Ba4Ag3AuSb4 (C2)

Ba4Ag3AuSb4 was modelled from BaAgSb (I41md) by replacing 25% of the Ag by Au in an ordered pattern.

How was it computed?
Structure relaxed by r2SCAN in our DFT code. Also run on that structure: the hybrid HSE06 (VASP). Relaxed separately: PBEsol (our DFT code) and the machine-learned potential PET-MAD-S 1.6.

Computing times, on virtual CPUs of a shared Intel Xeon server
Method | k-points | One run
r2SCAN (our DFT code) | 5×5×5 | 4 min on 2 CPUs
r2SCAN (VASP) | 5×5×5 | not given
PBEsol (our DFT code) | 5×5×5 | 4.3 min on 1 CPU
MS-PBEl (VASP) | 5×5×5 | not given
r2SCAN+SOC (our DFT code) | 5×5×5 | 3.9 min on 6 CPUs
HSE06 (VASP) | 3×3×3 | not given
PET-MAD-S 1.6 | n/a | under 1 s on 1 CPU
One run is the wall time to compute the 12-atom cell from scratch, at fixed geometry with those k-points, plus any analysis of its bands, orbitals and charges, which differs between methods.

Spin-orbit coupling is left out of the properties listed below, though the crystal holds Sb. The density of states is a broadened average over interpolated bands, and can be 20% or more from the value at the Fermi level itself.

Where are the atoms?
data_Ba4Ag3AuSb4
_symmetry_space_group_name_H-M 'C2'
_symmetry_Int_Tables_number 5
_cell_length_a 6.772
_cell_length_b 16.697
_cell_length_c 6.772
_cell_angle_alpha 90
_cell_angle_beta 90.21
_cell_angle_gamma 90
loop_
_atom_site_label
_atom_site_fract_x
_atom_site_fract_y
_atom_site_fract_z
Au1 0 0.4168 0
Ag1 0 0.916 0.5
Ag2 0.2497 0.1655 0.2494
Sb1 0 0.0827 0.5
Sb2 0 0.5828 0
Sb3 0.2497 0.3327 0.2488
Ba1 0 0.9987 0
Ba2 0 0.4989 0.5
Ba3 0.2474 0.2509 0.7509

What does the calculation predict?
Property | Method and value
Band gap (eV) | r2SCAN gives 0.15, HSE06 gives 0.45, PBEsol gives 0.00
Formation energy (eV/atom) | r2SCAN gives −0.922, PBEsol gives −0.790, PET-MAD-S 1.6 gives −0.936
Volume per atom (Å³) | r2SCAN gives 31.90, PBEsol gives 30.53, PET-MAD-S 1.6 gives 31.88
Bulk modulus (GPa) | PET-MAD-S 1.6 gives 44
Density of states within 0.4 eV of E_F (states/eV per atom) | PBEsol gives 0.25

What is known of its stability?
At 0 K, PET-MAD-S 1.6 finds no imaginary vibration in a supercell of 48 atoms.